Computed properties of C4H5NO4Te (P-1)

C4H5NO4Te was built from C4H5NO4S (P-1) by replacing S by Te.

How was it computed?
Our DFT code relaxed the cell in rVV10, with our DFT code's soft PAW datasets, plane waves to 420 eV, Gaussian smearing of 0.02 eV. A copy was also relaxed with the hybrid HSE06+D3(BJ) (our DFT code).

Computing times, on virtual CPUs of a shared AMD EPYC server
Method | k-points | One run
rVV10 (our DFT code) | 4×4×4 | 1.7 min on 1 CPU
r2SCAN+D3(BJ) (VASP) | 4×4×4 | not given
MGGAC (VASP) | 4×4×4 | not given
DD-RSH-CAM (VASP) | 2×2×2 | not given
HSE06+D3(BJ) (our DFT code) | 3×3×3 | 1.8 min on 2 CPUs
One run is the wall time to compute the 30-atom cell from scratch, at fixed geometry with those k-points, plus any analysis of its bands, orbitals and charges, which differs between methods. One run of DD-RSH-CAM (VASP) leaves out the run for its permittivity. Semilocal runs correct the energies, forces and stresses of HSE06+D3(BJ) (our DFT code) for a coarse k-mesh, and a single run's time leaves them out.

An atom moved by 1.0 Å as the cell relaxed, so its bonds may not be those that it was built with. The cell's proportions changed by 86% as it relaxed. Spin-orbit coupling is left out of the properties listed below, though the crystal holds Te. The formation energy's elemental references include diamond-cubic C. HSE06+D3(BJ) (our DFT code): In tests on layered crystals, this functional made a layer's own lattice about 1% too small, and put the layers about 3% too close. The HSE06+D3(BJ) k-mesh is coarse, which can put its gap about 0.05 eV off.

Where are the atoms?
The crystal is triclinic, P-1 (No. 2), with a = 5.760 Å, b = 7.383 Å, c = 8.426 Å, α = 79.1°, β = 70.4°, γ = 78.1°. Its sites are H 2i (0.040, 0.570, 0.101), 2i (0.461, 0.032, 0.128), 2i (0.273, 0.081, 0.707), 2i (0.742, 0.064, 0.438), 2i (0.952, 0.073, 0.228); C 2i (0.439, 0.174, 0.155), 2i (0.579, 0.206, 0.247), 2i (0.266, 0.310, 0.086), 2i (0.760, 0.056, 0.306); N 2i (0.192, 0.488, 0.136); O 2i (0.572, 0.377, 0.290), 2i (0.178, 0.275, 0.980), 2i (0.145, 0.370, 0.558), 2i (0.336, 0.765, 0.337); Te 2i (0.236, 0.546, 0.348).

What does the calculation predict?
Method | Band gap (eV) | Formation energy (eV/atom) | Volume per atom (Å³) | Bulk modulus (GPa)
rVV10 | 1.34 | −0.379 | 10.91 | 13
HSE06+D3(BJ) | 3.34 | −0.326 | 11.10 | n/a

In rVV10 the gap is indirect; the valence edge is mainly C p and O p; the conduction edge is mainly O p and Te s. The machine-learned potential MACE-MPA-0+D3(BJ) has no result, as it relaxes the crystal to another structure.

What is known of its stability?
At 0 K, rVV10 finds no imaginary vibration at the zone centre.